Crystal record: CaNi3Sn4O12 (Im-3)

The starting structure is that of CaCu3Ti4O12 (Im-3), with Cu replaced by Ni, and Ti replaced by Sn.

Method
VASP relaxed the atoms and the lattice in PBE+U, with PBE PAW potentials (O, Ca_pv, Ni_pv, Sn_d), a 520 eV cutoff, Gaussian smearing of 0.05 eV, U = 6.2 eV on Ni d and 4×4×4 k-points along the computed cell's own vectors. r2SCAN was run once at that geometry, with no U, from the same starting spins. The spins are collinear and spin–orbit coupling is left out, so no moment has an orbital part. An atom's moment is the part within a sphere round it, so the atoms' moments needn't add up to the cell's. In a test, such moments on V to Ni lay typically 0.2 to 0.4 μB from measured ordered moments. In a test, a search of spin orders like the one below ended with antiparallel spins for three in four known antiferromagnets, and with parallel ones for seven in eight ferromagnets.

Computing times, on virtual CPUs of a shared Intel Xeon server
Method | k-points | Work | Runs | Total CPU time
PBE+U (VASP) | 4×4×4 | 1 cell of 20 atoms, relaxed | 3 | 3.4 h
r2SCAN (VASP) | 4×4×4 | 1 cell of 20 atoms, fixed geometry | 1 | 20 min
A total includes any relaxation, mostly from another method's geometry, and further runs for band edges, spin states, other properties or references, whose cells and meshes can differ.

The PBE+U formation energy is against the pure elements, each relaxed by the same method but with no U on Ni. It includes the fitted corrections of Wang et al. (2021) that the Materials Project uses: −0.687 eV for each O and −2.541 eV for each Ni. In a test on known compounds, such values lay typically 0.05 eV per atom from measured enthalpies, and over 0.18 in one case of ten. It doesn't show whether the crystal is stable against other compounds.

Results
Net spin moment of the 20-atom cell: PBE+U gives 6.00 μB, r2SCAN gives 6.00 μB
Formation energy: PBE+U gives −1.902 eV/atom
Volume: PBE+U gives 11.82 Å³ per atom

In PBE+U the state given has parallel spins, and a gap at the computed k-points. Its spins started with sizes of 3 μB on Ni. The crystal was first relaxed from a start with parallel spins, and one other pattern of signs was then tried at that geometry. The first state is the one given. The other had antiparallel spins that don't cancel, with a net moment of 2.00 μB for this cell, and lay within 1 meV per atom of Ni of it, above or below. So small a difference leaves the true order open. The relaxation kept the symmetry of the atoms and their starting spins. Any distortions of under 0.02 Å were then averaged out.

Structure
The crystal is cubic, Im-3 (No. 204), with a = 7.791 Å. These and the sites are of the conventional cell, and the computed one has 20 atoms.

Element | Site | Position | Spin moment in PBE+U (μB) | Spin moment in r2SCAN (μB)
O | 24g | 0, 0.3071, 0.1751 | 0.04 | 0.06
Ca | 2a | 0, 0, 0 | 0.00 | 0.00
Ni | 6b | 0, 0, 1/2 | 1.79 | 1.68
Sn | 8c | 1/4, 1/4, 1/4 | 0.00 | 0.00